GdErB3C2 (Amm2)

GdErB3C2 was derived from Gd2B3C2 (Cmmm) by making a 1 + 1 superlattice of Gd and Er (010) planes.

How was it computed?
The geometry is from PBEsol (our DFT code, 420 eV cutoff) under symmetry constraints. Single-point runs followed with the hybrid HSE06 (our DFT code). Values from the machine-learned potential SevenNet-0 follow a separate relaxation.

Computing times, on virtual CPUs of a shared AMD EPYC server
Method | k-points | One run
PBEsol (our DFT code) | 10×9×10 | 2.6 min on 4 CPUs
r2SCAN (our DFT code) | 10×9×10 | 3.3 min on 2 CPUs
mBEEF (VASP) | 10×9×10 | not given
HSE06 (our DFT code) | 10×9×10 | 11 min on 16 CPUs
HISS (our DFT code) | 10×9×10 | 8.2 min on 16 CPUs
SevenNet-0 | n/a | under 1 s on 1 CPU
One run is the wall time to compute the 7-atom cell from scratch, at fixed geometry with those k-points, plus any analysis of its bands, orbitals and charges, which differs between methods.

The formation energy's elemental references include diamond-cubic C. PBEsol: Without U the 4f levels lie too near the Fermi level. HSE06: An open 4f shell can settle in one of several states, which need not be the lowest. HSE06 tends to make a metal's bands too wide and its moments too large, so a GGA is often nearer to measurement. The density of states is a broadened average over interpolated bands, and can be 20% or more from the value at the Fermi level itself. The spins were started parallel, and another order may lie lower.

Where are the atoms?
{"space_group": "Amm2 (No. 38)", "abc_angstrom": [3.628, 3.353, 13.627], "angles": [90, 90, 90], "sites": [["B", "2b", 0.5, 0, 0.5002], ["B", "2b", 0.5, 0, 0.7183], ["B", "2b", 0.5, 0, 0.2826], ["C", "2b", 0.5, 0, 0.6057], ["C", "2b", 0.5, 0, 0.3945], ["Er", "2a", 0, 0, 0.8645], ["Gd", "2a", 0, 0, 0.1341]]}

What is known of its stability?
At 0 K, SevenNet-0 finds almost no stiffness against one strain.

What does the calculation predict?
Property | PBEsol | HSE06 | SevenNet-0
Formation energy (eV/atom) | −0.507 | n/a | −0.564
Spin moment per atom (μB) | 1.39 | 1.47 | n/a
Volume per atom (Å³) | 11.84 | n/a | 12.15
Density of states within 0.4 eV of E_F (states/eV per atom) | 0.99 | 0.22 | n/a

It has no band gap in PBEsol, and the states at the Fermi level are mainly Er f. It has none in HSE06 or HISS either. In VASP, PBEsol gives a density of states within 0.4 eV of E_F of 0.88 states/eV per atom.